Relaxed structures: Cu2HgSiSSe3

The amount of In in Cu2HgSiSSe3 was varied, by putting it in place of one Hg atom in cells of 64 and 40 atoms. In each cell the atoms and the lattice relaxed.

In substituting for Hg in Cu2HgSiSSe3 (Cm), 12.5% In, relaxed in r2SCAN:
64
Lattice="8.0713 -8.0907 -0.0097 8.0713 8.0907 -0.0097 -7.9504 0 10.6617" pbc="T T T"
Cu 12.102 -2.137 -0.01
Cu 8.052 -1.906 -0.003
Cu 8.052 1.906 -0.003
Cu 12.102 2.137 -0.01
Se 8.368 -4.051 1.117
Se 4.31 0 1.144
Se 12.435 0 1.122
Se 8.368 4.051 1.117
S 3.829 -4.04 1.211
S -0.197 0 1.229
S 7.825 0 1.215
S 3.829 4.04 1.211
Si 10.196 -4.037 2.508
Si 10.196 4.037 2.508
Hg 6.101 -4.044 2.583
In 2.035 0 2.563
Si 6.162 0 2.57
Hg 10.133 0 2.579
Si 14.218 0 2.559
Hg 6.101 4.044 2.583
Se 6.122 -6.305 4.007
Se 10.152 -2.291 3.992
Se 2.082 -2.248 3.993
Se 6.111 -1.786 4.008
Se 6.111 1.786 4.008
Se 2.082 2.248 3.993
Se 10.152 2.291 3.992
Se 6.122 6.305 4.007
Cu 4.084 -6.177 5.319
Cu 0.05 -2.125 5.343
Cu 8.123 -2.146 5.316
Cu 4.087 -1.9 5.337
Cu 4.087 1.9 5.337
Cu 0.05 2.125 5.343
Cu 8.123 2.146 5.316
Cu 4.084 6.177 5.319
Se 8.436 0 6.431
Se 4.394 -4.043 6.456
S -4.188 0 6.539
Se 0.362 0 6.479
Se 4.394 4.043 6.456
S -0.149 -4.041 6.552
S 3.887 0 6.564
S -0.149 4.041 6.552
Si 10.255 0 7.842
Hg 2.128 -4.025 7.924
Si 6.219 -4.045 7.864
Hg -1.928 0 7.919
Si 2.187 0 7.887
Hg 6.185 0 7.909
Hg 2.128 4.025 7.924
Si 6.219 4.045 7.864
Se 2.14 -6.311 9.312
Se -1.897 -2.264 9.334
Se 6.178 -2.264 9.325
Se 2.139 -1.775 9.35
Se 2.139 1.775 9.35
Se -1.897 2.264 9.334
Se 6.178 2.264 9.325
Se 2.14 6.311 9.312
Cu 0.12 -6.185 10.637
Cu -3.934 -2.139 10.64
Cu -3.934 2.139 10.64
Cu 0.12 6.185 10.637

In substituting for Hg in Cu2HgSiSSe3 (Cm), 12.5% In, relaxed in PBEsol:
64
Lattice="7.9967 -8.0164 -0.0066 7.9967 8.0164 -0.0066 -7.8729 0 10.6186" pbc="T T T"
Cu 11.988 -2.116 -0.008
Cu 7.98 -1.888 -0.002
Cu 7.98 1.888 -0.002
Cu 11.988 2.116 -0.008
Se 8.277 -4.01 1.102
Se 4.275 0 1.12
Se 12.295 0 1.105
Se 8.277 4.01 1.102
S 3.817 -4.006 1.194
S -0.194 0 1.203
S 7.784 0 1.198
S 3.817 4.006 1.194
Si 10.105 -3.992 2.508
Si 10.105 3.992 2.508
Hg 6.039 -4.008 2.563
In 2.016 0 2.55
Si 6.117 0 2.566
Hg 10.032 0 2.56
Si 14.08 0 2.558
Hg 6.039 4.008 2.563
Se 6.062 -6.227 4.011
Se 2.064 -2.226 4.004
Se 10.06 -2.244 4.001
Se 6.06 -1.789 4.012
Se 6.06 1.789 4.012
Se 2.064 2.226 4.004
Se 10.06 2.244 4.001
Se 6.062 6.227 4.011
Cu 4.046 -6.122 5.305
Cu 0.05 -2.106 5.318
Cu 8.049 -2.124 5.304
Cu 4.05 -1.883 5.312
Cu 4.05 1.883 5.312
Cu 0.05 2.106 5.318
Cu 8.049 2.124 5.304
Cu 4.046 6.122 5.305
Se 4.342 -4.005 6.418
Se 0.346 0 6.435
Se 8.346 0 6.402
Se 4.342 4.005 6.418
S -0.126 -4.003 6.511
S -4.126 0 6.504
S 3.875 0 6.521
S -0.126 4.003 6.511
Si 6.166 -4.007 7.843
Si 10.165 0 7.828
Si 6.166 4.007 7.843
Hg 2.102 -3.993 7.878
Hg -1.91 0 7.878
Si 2.172 0 7.859
Hg 6.117 0 7.871
Hg 2.102 3.993 7.878
Se 2.125 -6.233 9.3
Se -1.876 -2.225 9.316
Se 6.126 -2.225 9.311
Se 2.124 -1.779 9.326
Se 2.124 1.779 9.326
Se -1.876 2.225 9.316
Se 6.126 2.225 9.311
Se 2.125 6.233 9.3
Cu 0.122 -6.127 10.605
Cu -3.893 -2.117 10.607
Cu -3.893 2.117 10.607
Cu 0.122 6.127 10.605

In substituting for Hg in Cu2HgSiSSe3 (Cm), 20% In, relaxed in r2SCAN:
40
Lattice="8.0624 4.0514 -5.3057 3.9998 -8.1017 -5.3016 -4.1234 8.1017 -5.2935" pbc="T T T"
S 7.672 4.053 -14.699
Si 5.972 4.053 -13.351
Se 5.969 2.272 -11.901
Se 5.964 5.841 -11.911
Cu 7.99 -1.91 -10.598
Cu 7.995 1.926 -10.603
Cu 3.926 2.145 -10.593
Cu 3.929 5.96 -10.595
Cu 3.929 10.23 -10.599
Se 8.29 -4.057 -9.477
Se 4.282 -0.006 -9.474
Se 0.192 4.062 -9.471
Se 4.233 8.099 -9.46
S 7.799 0.008 -9.387
S 3.736 4.053 -9.372
In 1.923 0.001 -8.112
Si 6.112 -0.002 -8.054
Si 2.022 4.065 -8.076
Hg 6.004 -4.057 -8.034
Hg 6.032 4.06 -8.006
Hg 1.947 8.094 -7.997
Se 6.036 -6.321 -6.601
Se 1.977 -2.262 -6.618
Se 6.043 -1.787 -6.612
Se 6.035 1.782 -6.606
Se 1.972 2.264 -6.618
Se 1.973 5.823 -6.595
Se -2.092 6.322 -6.595
Se 6.032 6.332 -6.603
Cu 3.993 -6.178 -5.304
Cu 3.995 -1.897 -5.312
Cu 3.987 1.897 -5.305
Cu -0.076 2.124 -5.307
Cu -0.078 5.949 -5.301
Se 0.25 0.002 -4.16
S 3.784 -0.002 -4.073
S -0.286 4.039 -4.086
Si 2.079 0.001 -2.758
Si -1.991 4.038 -2.776
Hg 2.025 -4.042 -2.736

In substituting for Hg in Cu2HgSiSSe3 (Cm), 20% In, relaxed in PBEsol:
40
Lattice="7.9897 4.0121 -5.2828 3.9624 -8.0229 -5.2806 -4.0886 8.0225 -5.2747" pbc="T T T"
S 7.602 4.014 -14.661
Si 5.908 4.015 -13.294
Se 5.91 2.232 -11.834
Se 5.904 5.806 -11.847
Cu 7.916 -1.894 -10.555
Cu 7.919 1.907 -10.563
Cu 3.888 5.901 -10.553
Cu 3.89 10.13 -10.553
Cu 3.884 2.121 -10.547
Se 8.189 -4.021 -9.455
Se 4.246 -0.008 -9.46
Se 0.176 4.025 -9.45
S 7.76 0.007 -9.363
Se 4.173 8.019 -9.436
S 3.726 4.013 -9.347
In 1.905 0.003 -8.095
Hg 5.935 -4.019 -8.017
Si 6.069 -0.003 -8.019
Si 2.008 4.03 -8.039
Hg 5.971 4.019 -7.989
Hg 1.918 8.02 -7.979
Se 5.979 -6.238 -6.554
Se 1.955 -2.229 -6.57
Se 5.987 -1.791 -6.568
Se 5.982 1.783 -6.563
Se 1.952 2.233 -6.568
Se 1.952 5.79 -6.55
Se 5.978 6.248 -6.557
Se -2.075 6.242 -6.549
Cu 3.954 -6.116 -5.277
Cu 3.955 -1.876 -5.295
Cu 3.95 1.875 -5.289
Cu -0.081 2.1 -5.291
Cu -0.08 5.89 -5.275
Se 0.233 0.001 -4.159
S 3.771 -0.002 -4.069
S -0.266 3.995 -4.085
Si -1.975 3.995 -2.761
Hg 2.008 -3.998 -2.736
Si 2.062 0.002 -2.741
